Relaxed structures: PtAgCu3

One point defect at a time was put into PtAgCu3: Pt-on-Ag antisite; Pt vacancy; Ag-on-Pt antisite. The perfect cell has 35 atoms. Its lattice was held, and the atoms relaxed.

PtAgCu3 (R3m), relaxed in PBE:
{"group": "R3m", "cell": {"a": 2.735, "c": 32.518}, "sites": [["Ag", "3a", 0, 0, 0.0038], ["Cu", "3a", 0, 0, 0.1949], ["Cu", "3a", 0, 0, 0.4062], ["Cu", "3a", 0, 0, 0.8006], ["Pt", "3a", 0, 0, 0.5945]]}

A neutral Pt-on-Ag antisite in PtAgCu3 (R3m), 35-atom cell, relaxed in PBE:
{"group": "R3", "cell": {"a": 7.235, "c": 32.518}, "sites": [["Ag", "9b", 0.0481, 0.8103, 0.6705], ["Ag", "9b", 0.1436, 0.4288, 0.0039], ["Cu", "3a", 0, 0, 0.1945], ["Cu", "3a", 0, 0, 0.4063], ["Cu", "3a", 0, 0, 0.8009], ["Cu", "9b", 0.0437, 0.8056, 0.4671], ["Cu", "9b", 0.0469, 0.8136, 0.0718], ["Cu", "9b", 0.0477, 0.8099, 0.8619], ["Cu", "9b", 0.1402, 0.4295, 0.1949], ["Cu", "9b", 0.142, 0.4272, 0.8004], ["Cu", "9b", 0.1463, 0.429, 0.4064], ["Pt", "3a", 0, 0, 0.0046], ["Pt", "3a", 0, 0, 0.5943], ["Pt", "9b", 0.049, 0.811, 0.2609], ["Pt", "9b", 0.1437, 0.4297, 0.5953]]}

A neutral Pt vacancy in PtAgCu3 (R3m), 35-atom cell, relaxed in PBE:
{"group": "R3", "cell": {"a": 7.235, "c": 32.518}, "sites": [["Ag", "3a", 0, 0, 0.8609], ["Ag", "9b", 0.0473, 0.8106, 0.5256], ["Ag", "9b", 0.1423, 0.4283, 0.8605], ["Cu", "3a", 0, 0, 0.0524], ["Cu", "3a", 0, 0, 0.2633], ["Cu", "3a", 0, 0, 0.6579], ["Cu", "9b", 0.0447, 0.8063, 0.7193], ["Cu", "9b", 0.0467, 0.8083, 0.9301], ["Cu", "9b", 0.0483, 0.811, 0.3248], ["Cu", "9b", 0.141, 0.4275, 0.6581], ["Cu", "9b", 0.1442, 0.4298, 0.2628], ["Cu", "9b", 0.1483, 0.4351, 0.0537], ["Pt", "9b", 0.0516, 0.809, 0.1182], ["Pt", "9b", 0.1417, 0.424, 0.4514]]}

A neutral Ag-on-Pt antisite in PtAgCu3 (R3m), 35-atom cell, relaxed in PBE:
{"group": "R3", "cell": {"a": 7.235, "c": 32.518}, "sites": [["Ag", "3a", 0, 0, 0.4528], ["Ag", "3a", 0, 0, 0.8611], ["Ag", "9b", 0.0479, 0.8086, 0.5282], ["Ag", "9b", 0.1419, 0.4288, 0.8606], ["Cu", "3a", 0, 0, 0.0517], ["Cu", "3a", 0, 0, 0.263], ["Cu", "3a", 0, 0, 0.6579], ["Cu", "9b", 0.0435, 0.806, 0.7187], ["Cu", "9b", 0.0473, 0.8111, 0.3244], ["Cu", "9b", 0.0506, 0.8115, 0.9301], ["Cu", "9b", 0.1397, 0.4245, 0.0518], ["Cu", "9b", 0.1434, 0.4285, 0.2634], ["Cu", "9b", 0.145, 0.4273, 0.6576], ["Pt", "9b", 0.0456, 0.8095, 0.1181], ["Pt", "9b", 0.1428, 0.4307, 0.4515]]}
